Tetragonal CuZn2Al from first principles

The starting structure is a calculated one from the Alexandria database (agm003168719).

How was it computed?
Our DFT code relaxed the cell in r2SCAN, with our DFT code's soft PAW datasets, plane waves to 500 eV, Gaussian smearing of 0.1 eV. That geometry also served for the hybrid HSE06 (our DFT code). A copy was also relaxed with PBEsol (our DFT code) and the machine-learned potential PET-OMAD-S.

Computing times, on virtual CPUs of a shared AMD EPYC server
Method | k-points | One run
r2SCAN (our DFT code) | 13×13×13 | 43 s on 1 CPU
r2SCAN (GPAW) | 13×13×13 | not given
PBEsol (our DFT code) | 13×13×13 | 32 s on 1 CPU
v2-sregTM (VASP) | 13×13×13 | not given
r2SCAN+D4 (our DFT code) | 13×13×13 | 20 s on 1 CPU
HSE06 (our DFT code) | 12×12×12 | 56 s on 8 CPUs
PET-OMAD-S | n/a | under 1 s on 1 CPU
One run is the wall time to compute the 4-atom cell from scratch, at fixed geometry with those k-points, plus any analysis of its bands, orbitals and charges, which differs between methods.

The Fermi velocity is from interpolated bands, which at times puts it 10 to 20% too low. HSE06 tends to make a metal's bands too wide and its moments too large, so a GGA is often nearer to measurement. The density of states is a broadened average over interpolated bands, and can be 20% or more from the value at the Fermi level itself.

Where are the atoms?
data_CuZn2Al
_symmetry_space_group_name_H-M 'I4/mmm'
_symmetry_Int_Tables_number 139
_cell_length_a 3.761
_cell_length_b 3.761
_cell_length_c 7.732
_cell_angle_alpha 90
_cell_angle_beta 90
_cell_angle_gamma 90
loop_
_atom_site_label
_atom_site_fract_x
_atom_site_fract_y
_atom_site_fract_z
Al1 0 0 0.5
Cu1 0 0 0
Zn1 0 0.5 0.25

What is known of its stability?
At 0 K, PBEsol finds no imaginary vibration at the zone centre.

What does the calculation predict?
Formation energy (eV/atom): r2SCAN gives −0.027, PBEsol gives −0.035, PET-OMAD-S gives −0.061
Volume per atom (Å³): r2SCAN gives 13.67, PBEsol gives 13.57, PET-OMAD-S gives 13.50
Bulk modulus (GPa): PBEsol gives 106, PET-OMAD-S gives 114
Density of states at E_F (states/eV per atom): r2SCAN gives 0.30, HSE06 gives 0.26, PBEsol gives 0.32
Shear modulus (GPa): PBEsol gives 17, PET-OMAD-S gives 20
Debye temperature from elasticity (K): PBEsol gives 223, PET-OMAD-S gives 241
Highest phonon at Γ (cm⁻¹): PBEsol gives 284, PET-OMAD-S gives 296
Mean Fermi velocity (10⁵ m/s): r2SCAN gives 11.3, HSE06 gives 12.9, PBEsol gives 11.1

It has no band gap in r2SCAN. It has none in HSE06 either.